Relaxed structures: ZrTaCSn

In ZrTaCSn, every C atom was replaced by B, Si or Ge. Each began in the structure of ZrTaCSn, and the atoms and the lattice relaxed within its symmetry.

ZrTaCSn (P3m1), relaxed in r2SCAN (VASP):
{"group": "P3m1", "cell": {"a": 3.303, "c": 28.421}, "sites": [["C", "1a", 0, 0, 0.2472], ["C", "1a", 0, 0, 0.4966], ["C", "1a", 0, 0, 0.759], ["C", "1a", 0, 0, 0.9972], ["Sn", "1b", "1/3", "2/3", 0.3664], ["Sn", "1b", "1/3", "2/3", 0.8783], ["Sn", "1c", "2/3", "1/3", 0.1282], ["Sn", "1c", "2/3", "1/3", 0.6271], ["Ta", "1b", "1/3", "2/3", 0.2082], ["Ta", "1c", "2/3", "1/3", 0.2862], ["Ta", "1c", "2/3", "1/3", 0.7985], ["Ta", "1c", "2/3", "1/3", 0.9579], ["Zr", "1b", "1/3", "2/3", 0.0431], ["Zr", "1b", "1/3", "2/3", 0.5415], ["Zr", "1b", "1/3", "2/3", 0.7129], ["Zr", "1c", "2/3", "1/3", 0.4517]]}

ZrTaCSn (P3m1), relaxed in PBEsol (GPAW):
{"group": "P3m1", "cell": {"a": 3.263, "c": 28.369}, "sites": [["C", "1a", 0, 0, 0.2474], ["C", "1a", 0, 0, 0.497], ["C", "1a", 0, 0, 0.758], ["C", "1a", 0, 0, 0.9976], ["Sn", "1b", "1/3", "2/3", 0.3673], ["Sn", "1b", "1/3", "2/3", 0.878], ["Sn", "1c", "2/3", "1/3", 0.1277], ["Sn", "1c", "2/3", "1/3", 0.6271], ["Ta", "1b", "1/3", "2/3", 0.2077], ["Ta", "1c", "2/3", "1/3", 0.287], ["Ta", "1c", "2/3", "1/3", 0.7981], ["Ta", "1c", "2/3", "1/3", 0.9578], ["Zr", "1b", "1/3", "2/3", 0.0429], ["Zr", "1b", "1/3", "2/3", 0.5417], ["Zr", "1b", "1/3", "2/3", 0.7125], ["Zr", "1c", "2/3", "1/3", 0.4522]]}

ZrTaCSn (P3m1), relaxed in OFR2 (VASP):
{"group": "P3m1", "cell": {"a": 3.289, "c": 28.272}, "sites": [["C", "1a", 0, 0, 0.2472], ["C", "1a", 0, 0, 0.4967], ["C", "1a", 0, 0, 0.7588], ["C", "1a", 0, 0, 0.9972], ["Sn", "1b", "1/3", "2/3", 0.3666], ["Sn", "1b", "1/3", "2/3", 0.8783], ["Sn", "1c", "2/3", "1/3", 0.128], ["Sn", "1c", "2/3", "1/3", 0.6272], ["Ta", "1b", "1/3", "2/3", 0.2077], ["Ta", "1c", "2/3", "1/3", 0.2867], ["Ta", "1c", "2/3", "1/3", 0.7988], ["Ta", "1c", "2/3", "1/3", 0.9575], ["Zr", "1b", "1/3", "2/3", 0.0433], ["Zr", "1b", "1/3", "2/3", 0.5418], ["Zr", "1b", "1/3", "2/3", 0.7127], ["Zr", "1c", "2/3", "1/3", 0.4516]]}

ZrTaBSn (P3m1), relaxed in PBEsol (GPAW):
{"group": "P3m1", "cell": {"a": 3.336, "c": 28.582}, "sites": [["B", "1a", 0, 0, 0.2471], ["B", "1a", 0, 0, 0.4971], ["B", "1a", 0, 0, 0.759], ["B", "1a", 0, 0, 0.9968], ["Sn", "1b", "1/3", "2/3", 0.3673], ["Sn", "1b", "1/3", "2/3", 0.8779], ["Sn", "1c", "2/3", "1/3", 0.1273], ["Sn", "1c", "2/3", "1/3", 0.6276], ["Ta", "1b", "1/3", "2/3", 0.2061], ["Ta", "1c", "2/3", "1/3", 0.288], ["Ta", "1c", "2/3", "1/3", 0.7999], ["Ta", "1c", "2/3", "1/3", 0.9559], ["Zr", "1b", "1/3", "2/3", 0.044], ["Zr", "1b", "1/3", "2/3", 0.5428], ["Zr", "1b", "1/3", "2/3", 0.7122], ["Zr", "1c", "2/3", "1/3", 0.4511]]}

ZrTaBSn (P3m1), relaxed in OFR2 (VASP):
{"group": "P3m1", "cell": {"a": 3.361, "c": 28.509}, "sites": [["B", "1a", 0, 0, 0.247], ["B", "1a", 0, 0, 0.4968], ["B", "1a", 0, 0, 0.7595], ["B", "1a", 0, 0, 0.9968], ["Sn", "1b", "1/3", "2/3", 0.3665], ["Sn", "1b", "1/3", "2/3", 0.8781], ["Sn", "1c", "2/3", "1/3", 0.1278], ["Sn", "1c", "2/3", "1/3", 0.6277], ["Ta", "1b", "1/3", "2/3", 0.2067], ["Ta", "1c", "2/3", "1/3", 0.2872], ["Ta", "1c", "2/3", "1/3", 0.8002], ["Ta", "1c", "2/3", "1/3", 0.956], ["Zr", "1b", "1/3", "2/3", 0.0442], ["Zr", "1b", "1/3", "2/3", 0.5426], ["Zr", "1b", "1/3", "2/3", 0.7124], ["Zr", "1c", "2/3", "1/3", 0.4505]]}

ZrTaSiSn (P3m1), relaxed in PBEsol (GPAW):
{"group": "P3m1", "cell": {"a": 3.656, "c": 27.626}, "sites": [["Si", "1a", 0, 0, 0.2458], ["Si", "1a", 0, 0, 0.4954], ["Si", "1a", 0, 0, 0.7615], ["Si", "1a", 0, 0, 0.9973], ["Sn", "1b", "1/3", "2/3", 0.3641], ["Sn", "1b", "1/3", "2/3", 0.8794], ["Sn", "1c", "2/3", "1/3", 0.1276], ["Sn", "1c", "2/3", "1/3", 0.6288], ["Ta", "1b", "1/3", "2/3", 0.198], ["Ta", "1c", "2/3", "1/3", 0.2936], ["Ta", "1c", "2/3", "1/3", 0.8104], ["Ta", "1c", "2/3", "1/3", 0.9484], ["Zr", "1b", "1/3", "2/3", 0.0516], ["Zr", "1b", "1/3", "2/3", 0.5506], ["Zr", "1b", "1/3", "2/3", 0.7074], ["Zr", "1c", "2/3", "1/3", 0.44]]}

ZrTaSiSn (P3m1), relaxed in OFR2 (VASP):
{"group": "P3m1", "cell": {"a": 3.692, "c": 27.403}, "sites": [["Si", "1a", 0, 0, 0.2458], ["Si", "1a", 0, 0, 0.4953], ["Si", "1a", 0, 0, 0.7621], ["Si", "1a", 0, 0, 0.9969], ["Sn", "1b", "1/3", "2/3", 0.3635], ["Sn", "1b", "1/3", "2/3", 0.8795], ["Sn", "1c", "2/3", "1/3", 0.1278], ["Sn", "1c", "2/3", "1/3", 0.6291], ["Ta", "1b", "1/3", "2/3", 0.1981], ["Ta", "1c", "2/3", "1/3", 0.2935], ["Ta", "1c", "2/3", "1/3", 0.8108], ["Ta", "1c", "2/3", "1/3", 0.9483], ["Zr", "1b", "1/3", "2/3", 0.0515], ["Zr", "1b", "1/3", "2/3", 0.5507], ["Zr", "1b", "1/3", "2/3", 0.7077], ["Zr", "1c", "2/3", "1/3", 0.4395]]}

ZrTaGeSn (P3m1), relaxed in PBEsol (GPAW):
{"group": "P3m1", "cell": {"a": 3.719, "c": 27.411}, "sites": [["Ge", "1a", 0, 0, 0.2462], ["Ge", "1a", 0, 0, 0.4955], ["Ge", "1a", 0, 0, 0.7608], ["Ge", "1a", 0, 0, 0.9977], ["Sn", "1b", "1/3", "2/3", 0.3646], ["Sn", "1b", "1/3", "2/3", 0.8792], ["Sn", "1c", "2/3", "1/3", 0.1277], ["Sn", "1c", "2/3", "1/3", 0.6283], ["Ta", "1b", "1/3", "2/3", 0.1964], ["Ta", "1c", "2/3", "1/3", 0.296], ["Ta", "1c", "2/3", "1/3", 0.8118], ["Ta", "1c", "2/3", "1/3", 0.9467], ["Zr", "1b", "1/3", "2/3", 0.0533], ["Zr", "1b", "1/3", "2/3", 0.5519], ["Zr", "1b", "1/3", "2/3", 0.7054], ["Zr", "1c", "2/3", "1/3", 0.4387]]}

ZrTaGeSn (P3m1), relaxed in OFR2 (VASP):
{"group": "P3m1", "cell": {"a": 3.759, "c": 27.154}, "sites": [["Ge", "1a", 0, 0, 0.2461], ["Ge", "1a", 0, 0, 0.4954], ["Ge", "1a", 0, 0, 0.7611], ["Ge", "1a", 0, 0, 0.9974], ["Sn", "1b", "1/3", "2/3", 0.3641], ["Sn", "1b", "1/3", "2/3", 0.8793], ["Sn", "1c", "2/3", "1/3", 0.1281], ["Sn", "1c", "2/3", "1/3", 0.6284], ["Ta", "1b", "1/3", "2/3", 0.1963], ["Ta", "1c", "2/3", "1/3", 0.296], ["Ta", "1c", "2/3", "1/3", 0.8121], ["Ta", "1c", "2/3", "1/3", 0.9467], ["Zr", "1b", "1/3", "2/3", 0.0535], ["Zr", "1b", "1/3", "2/3", 0.5522], ["Zr", "1b", "1/3", "2/3", 0.7051], ["Zr", "1c", "2/3", "1/3", 0.4382]]}

ZrTaBSn (P3m1), held on the lattice of ZrTaCSn, relaxed in r2SCAN (VASP):
{"group": "P3m1", "cell": {"a": 3.303, "c": 28.421}, "sites": [["B", "1a", 0, 0, 0.2472], ["B", "1a", 0, 0, 0.4972], ["B", "1a", 0, 0, 0.7589], ["B", "1a", 0, 0, 0.9966], ["Sn", "1b", "1/3", "2/3", 0.3676], ["Sn", "1b", "1/3", "2/3", 0.8778], ["Sn", "1c", "2/3", "1/3", 0.1272], ["Sn", "1c", "2/3", "1/3", 0.6275], ["Ta", "1b", "1/3", "2/3", 0.2057], ["Ta", "1c", "2/3", "1/3", 0.2887], ["Ta", "1c", "2/3", "1/3", 0.8001], ["Ta", "1c", "2/3", "1/3", 0.9555], ["Zr", "1b", "1/3", "2/3", 0.0442], ["Zr", "1b", "1/3", "2/3", 0.5433], ["Zr", "1b", "1/3", "2/3", 0.7116], ["Zr", "1c", "2/3", "1/3", 0.4509]]}

ZrTaBSn (P3m1), held on the lattice of ZrTaCSn, relaxed in PBEsol (GPAW):
{"group": "P3m1", "cell": {"a": 3.263, "c": 28.369}, "sites": [["B", "1a", 0, 0, 0.2475], ["B", "1a", 0, 0, 0.4974], ["B", "1a", 0, 0, 0.7582], ["B", "1a", 0, 0, 0.9969], ["Sn", "1b", "1/3", "2/3", 0.3683], ["Sn", "1b", "1/3", "2/3", 0.8776], ["Sn", "1c", "2/3", "1/3", 0.1269], ["Sn", "1c", "2/3", "1/3", 0.6273], ["Ta", "1b", "1/3", "2/3", 0.2054], ["Ta", "1c", "2/3", "1/3", 0.2895], ["Ta", "1c", "2/3", "1/3", 0.8], ["Ta", "1c", "2/3", "1/3", 0.9552], ["Zr", "1b", "1/3", "2/3", 0.0443], ["Zr", "1b", "1/3", "2/3", 0.5435], ["Zr", "1b", "1/3", "2/3", 0.711], ["Zr", "1c", "2/3", "1/3", 0.451]]}

ZrTaBSn (P3m1), held on the lattice of ZrTaCSn, relaxed in OFR2 (VASP):
{"group": "P3m1", "cell": {"a": 3.289, "c": 28.264}, "sites": [["B", "1a", 0, 0, 0.2473], ["B", "1a", 0, 0, 0.4972], ["B", "1a", 0, 0, 0.7587], ["B", "1a", 0, 0, 0.9967], ["Sn", "1b", "1/3", "2/3", 0.3677], ["Sn", "1b", "1/3", "2/3", 0.8777], ["Sn", "1c", "2/3", "1/3", 0.1272], ["Sn", "1c", "2/3", "1/3", 0.6274], ["Ta", "1b", "1/3", "2/3", 0.2055], ["Ta", "1c", "2/3", "1/3", 0.2891], ["Ta", "1c", "2/3", "1/3", 0.8002], ["Ta", "1c", "2/3", "1/3", 0.9553], ["Zr", "1b", "1/3", "2/3", 0.0445], ["Zr", "1b", "1/3", "2/3", 0.5436], ["Zr", "1b", "1/3", "2/3", 0.7112], ["Zr", "1c", "2/3", "1/3", 0.4506]]}
